Relaxed structures: LiCrO2

In LiCrO2, every Cr atom was replaced by Al, Sc, In or La. Each began in the structure of LiCrO2, and the atoms and the lattice relaxed within its symmetry.

LiAlO2 (started in R-3m), relaxed in SCAN (VASP):
{"group": "C2/m", "cell": {"a": 4.834, "b": 2.791, "c": 4.977, "beta": 108.92}, "sites": [["Al", "2d", 0, 0.5, 0.5], ["Li", "2a", 0, 0, 0], ["O", "4i", 0.2387, 0, 0.7153]]}

LiScO2 (started in R-3m), relaxed in SCAN (VASP):
{"group": "C2/m", "cell": {"a": 5.366, "b": 3.098, "c": 5.197, "beta": 110.19}, "sites": [["Li", "2a", 0, 0, 0], ["O", "4i", 0.2438, 0, 0.7306], ["Sc", "2d", 0, 0.5, 0.5]]}

LiLaO2 (C2/m), relaxed in PBEsol (VASP):
{"group": "C2/m", "cell": {"a": 6.471, "b": 3.736, "c": 6.178, "beta": 110.39}, "sites": [["La", "2d", 0, 0.5, 0.5], ["Li", "2a", 0, 0, 0], ["O", "4i", 0.1028, 0, 0.308]]}

LiAlO2 (C2/m), held on the lattice of LiCrO2, relaxed in PBEsol (VASP):
{"group": "C2/m", "cell": {"a": 4.853, "b": 2.905, "c": 5.078, "beta": 108.77}, "sites": [["Al", "2d", 0, 0.5, 0.5], ["Li", "2a", 0, 0, 0], ["O", "4i", 0.2386, 0, 0.7122]]}
